SnGeBiSb3Te8 (Pm)

This crystal was derived from Ge2BiSb3Te8 (Pm; itself made from GeSb2Te4 by substitution) by replacing 50% of the Ge by Sn in an ordered pattern.

Method
The geometry is from r2SCAN (VASP, 500 eV cutoff) under symmetry constraints. Values from the machine-learned potential MACE-MPA-0 follow a separate relaxation.

Computing times, on virtual CPUs of a shared server
Method | k-points | One run
r2SCAN (VASP) | 3×6×2 | not given
r2SCAN (GPAW) | 3×6×2 | 15 min on 8 CPUs
SCAN (VASP) | 3×6×2 | not given
B3LYP (VASP) | 2×3×1 | not given
MACE-MPA-0 | n/a | under 1 s on 1 CPU
One run is the wall time to compute the 14-atom cell from scratch, at fixed geometry with those k-points, plus any analysis of its bands, orbitals and charges, which differs between methods.

Structure
The crystal is monoclinic (Pm). Its primitive cell in fractional coordinates:
a, b, c = 7.479, 4.344, 14.274 Å; α, β, γ = 90°, 101.07°, 90°
Sn 0.9988 0 0.9976
Ge 0.4951 0.5 0.0099
Sb 0.1579 0 0.4217
Sb 0.6291 0.5 0.4089
Sb 0.3568 0.5 0.5833
Te 0.4375 0 0.2595
Te 0.5668 0 0.6908
Te 0.3039 0 0.8995
Te 0.715 0 0.1482
Te 0.9363 0.5 0.3128
Te 0.0666 0.5 0.6865
Te 0.7724 0.5 0.8917
Te 0.206 0.5 0.1421
Bi 0.8577 0 0.5476

Sn has 6 Te at 2.90 to 3.30 Å; Ge has 6 Te at 2.90 to 3.17 Å; Bi has 3 Sb at 3.13 to 3.20 and 3 Te at 3.15 to 3.26 Å.

Stability
At 0 K, MACE-MPA-0 finds no imaginary vibration in a supercell of 28 atoms. Its r2SCAN energy of mixing from Ge2BiSb3Te8 and Sn2BiSb3Te8 in the Pm structure is +5 meV/atom.

Properties
Formation energy (eV/atom): r2SCAN gives −0.011, MACE-MPA-0 gives −0.068
Volume per atom (Å³): r2SCAN gives 32.51, MACE-MPA-0 gives 31.70
Bulk modulus (GPa): MACE-MPA-0 gives 37

It has no band gap in r2SCAN.